Orthorhombic Ag2HgSnSe2Te2 from first principles

The starting structure is a calculated one from the Open Quantum Materials Database.

The geometry is from r2SCAN (500 eV cutoff) under symmetry constraints. Values from PBEsol follow a separate relaxation.

Computing times, on virtual CPUs of a shared Intel Xeon server
Method | k-points | One run
r2SCAN | 7×7×7 | 2.1 min on 2 CPUs
PBEsol | 7×7×7 | 3.7 min on 1 CPU
HSE06 | 7×7×7 | 2.6 min on 16 CPUs
One run is the wall time to compute the 8-atom cell from scratch, at fixed geometry with those k-points, plus any analysis of its bands, orbitals and charges, which differs between methods.

For the thermal conductivity, force constants were fitted to randomly displaced supercells, with k-meshes of their own, for the phonons' Boltzmann equation with three-phonon, four-phonon and isotope scattering. The crystal is perfect, ordered and at its 0 K volume, and conduction and scattering by electrons are left out. With r2SCAN or PBEsol, half of about 90 measured crystals came within a fifth and nine in ten within a factor of 2, not counting the softest and most anharmonic, for which no value is given. Heat that tunnels between modes is added, by Wigner's formula. Where a gap was too narrow for Born charges, long-range dipole forces are left out, which in tests changed a value by up to about 10%. Where vibrations are sensitive to thermal motion, as here, PBEsol has typically come out a sixth too low. A random alloy can conduct several times less than an ordered one, and tens of times less if its masses differ widely. A learned potential lacks long-range dipole forces, and is typically 10 to 25% from DFT.

Method | Formation energy (eV/atom) | Volume per atom (Å³) | Mean lattice thermal conductivity at 300 K (W/(m K)) | Bulk modulus (GPa)
r2SCAN | −0.226 | 31.04 | 0.435 | n/a
PBEsol | −0.143 | 30.04 | 0.721 | 48

It has no band gap in r2SCAN.

At 0 K, r2SCAN finds no imaginary vibration at the zone centre, though the machine-learned potential PET-OMAD-S finds a vibration that is very soft or unstable.

The crystal is orthorhombic (Fmm2). Its primitive cell in POSCAR format:
Ag2HgSnSe2Te2
1.0
0 4.4996 6.3022
4.3787 0 6.3022
4.3787 4.4996 0
Se Ag Sn Te Hg
2 2 1 2 1
Direct
0.6291 0.1482 0.3709
0.1482 0.6291 0.8518
0.4984 0.4984 0.0016
0.9984 0.9984 0.5016
0.2692 0.2692 0.7308
0.3776 0.8906 0.1094
0.8906 0.3776 0.6224
0.7627 0.7627 0.2373